Relaxed structures: Al2B2N3P

In Al2B2N3P, every P atom was replaced by As or Sb. Each began in the structure of Al2B2N3P, and the atoms and the lattice relaxed within its symmetry.

Al2B2N3P (P3m1), unstable to distortion according to a learned potential, relaxed in PBE+D3(BJ) (VASP):
{"group": "P3m1", "cell": {"a": 2.722, "c": 12.135}, "sites": [["Al", "1a", 0, 0, 0.0771], ["Al", "1c", "2/3", "1/3", 0.6426], ["B", "1a", 0, 0, 0.4415], ["B", "1c", "2/3", "1/3", 0.269], ["N", "1a", 0, 0, 0.3124], ["N", "1c", "2/3", "1/3", 0.1432], ["N", "1c", "2/3", "1/3", 0.4834], ["P", "1a", 0, 0, 0.8808]]}

Al2B2N3As (P3m1), unstable to distortion according to a learned potential, relaxed in PBE+D3(BJ) (VASP):
{"group": "P3m1", "cell": {"a": 2.752, "c": 12.396}, "sites": [["Al", "1a", 0, 0, 0.0835], ["Al", "1c", "2/3", "1/3", 0.6357], ["As", "1a", 0, 0, 0.8825], ["B", "1a", 0, 0, 0.4389], ["B", "1c", "2/3", "1/3", 0.2702], ["N", "1a", 0, 0, 0.3126], ["N", "1c", "2/3", "1/3", 0.1469], ["N", "1c", "2/3", "1/3", 0.4798]]}

Al2B2N3Sb (P3m1), unstable to distortion according to a learned potential, relaxed in PBE+D3(BJ) (VASP):
{"group": "P3m1", "cell": {"a": 2.836, "c": 12.676}, "sites": [["Al", "1a", 0, 0, 0.0928], ["Al", "1c", "2/3", "1/3", 0.6287], ["B", "1a", 0, 0, 0.4365], ["B", "1c", "2/3", "1/3", 0.2721], ["N", "1a", 0, 0, 0.3132], ["N", "1c", "2/3", "1/3", 0.1513], ["N", "1c", "2/3", "1/3", 0.4761], ["Sb", "1a", 0, 0, 0.8794]]}
